Relaxed structures: Sc2GaAlO6

A uniaxial stress strained Sc2GaAlO6 along [100]. Positive strain is tensile. Indices refer to the conventional cell of the ordered crystal (Cm). The atoms and the rest of the lattice relaxed, so that the only stress is the imposed one.

Sc2GaAlO6 (Cm), -0.5% uniaxial strain along [100], relaxed in PBEsol (VASP):
{"group": "Cm", "cell": {"a": 11.637, "b": 3.115, "c": 5.828, "beta": 94.61}, "sites": [["Al", "2a", 0.3486, 0, 0.6562], ["Ga", "2a", 0.3848, 0.5, 0.1665], ["O", "2a", 0.0107, 0.5, 0.6589], ["O", "2a", 0.1755, 0, 0.1605], ["O", "2a", 0.1899, 0, 0.6353], ["O", "2a", 0.3318, 0.5, 0.4456], ["O", "2a", 0.3642, 0.5, 0.8551], ["O", "2a", 0.4848, 0, 0.1633], ["Sc", "2a", 0.068, 0, 0.8661], ["Sc", "2a", 0.1415, 0.5, 0.3923]]}

Sc2GaAlO6 (Cm), -1% uniaxial strain along [100], relaxed in PBEsol (VASP):
{"group": "Cm", "cell": {"a": 11.578, "b": 3.115, "c": 5.837, "beta": 94.57}, "sites": [["Al", "2a", 0.3488, 0, 0.6559], ["Ga", "2a", 0.3831, 0.5, 0.1655], ["O", "2a", 0.0111, 0.5, 0.6599], ["O", "2a", 0.1772, 0, 0.1603], ["O", "2a", 0.1896, 0, 0.6345], ["O", "2a", 0.3323, 0.5, 0.4462], ["O", "2a", 0.364, 0.5, 0.8547], ["O", "2a", 0.4847, 0, 0.1628], ["Sc", "2a", 0.068, 0, 0.8674], ["Sc", "2a", 0.1413, 0.5, 0.3929]]}

Sc2GaAlO6 (Cm), -1.5% uniaxial strain along [100], relaxed in PBEsol (VASP):
{"group": "Cm", "cell": {"a": 11.52, "b": 3.114, "c": 5.847, "beta": 94.51}, "sites": [["Al", "2a", 0.1511, 0.5, 0.3445], ["Ga", "2a", 0.1189, 0, 0.8357], ["O", "2a", 0.0154, 0.5, 0.838], ["O", "2a", 0.1364, 0, 0.1457], ["O", "2a", 0.1671, 0, 0.5531], ["O", "2a", 0.3107, 0.5, 0.3664], ["O", "2a", 0.3208, 0.5, 0.84], ["O", "2a", 0.4886, 0, 0.3391], ["Sc", "2a", 0.359, 0, 0.6064], ["Sc", "2a", 0.432, 0.5, 0.1311]]}

Sc2GaAlO6 (Cm), -1.5% uniaxial strain along [100], other dimensions held, relaxed in PBEsol (VASP):
{"group": "Cm", "cell": {"a": 11.52, "b": 3.114, "c": 5.818, "beta": 94.59}, "sites": [["Al", "2a", 0.3488, 0, 0.6556], ["Ga", "2a", 0.3815, 0.5, 0.1648], ["O", "2a", 0.0112, 0.5, 0.6599], ["O", "2a", 0.1793, 0, 0.1599], ["O", "2a", 0.1893, 0, 0.6343], ["O", "2a", 0.3326, 0.5, 0.4471], ["O", "2a", 0.3636, 0.5, 0.8542], ["O", "2a", 0.4848, 0, 0.1617], ["Sc", "2a", 0.0678, 0, 0.8689], ["Sc", "2a", 0.141, 0.5, 0.3936]]}
